Relaxed structures: RuO2

Films of RuO2 with (001) faces were cut to different thicknesses. Each has the bulk's composition, and bare surfaces. The in-plane lattice was held at the bulk's, and all atoms relaxed.

The (001) surface of RuO2 (P42/mnm), 9.3 Å film, relaxed in PBEsol (VASP):
18
Lattice="4.4661 0 0 0 4.4661 0 0 0 20.7329" pbc="T T F"
Ru 0 0 6.647
O 1.287 1.287 6.575
O 3.18 3.18 6.575
Ru 2.233 2.233 7.924
O 3.594 0.872 8.091
O 0.872 3.594 8.091
Ru 0 0 9.647
O 1.372 1.372 9.571
O 3.094 3.094 9.571
Ru 2.233 2.233 11.086
O 3.605 0.861 11.162
O 0.861 3.605 11.162
O 1.361 1.361 12.642
O 3.105 3.105 12.642
Ru 0 0 12.809
Ru 2.233 2.233 14.086
O 3.52 0.947 14.158
O 0.947 3.52 14.158
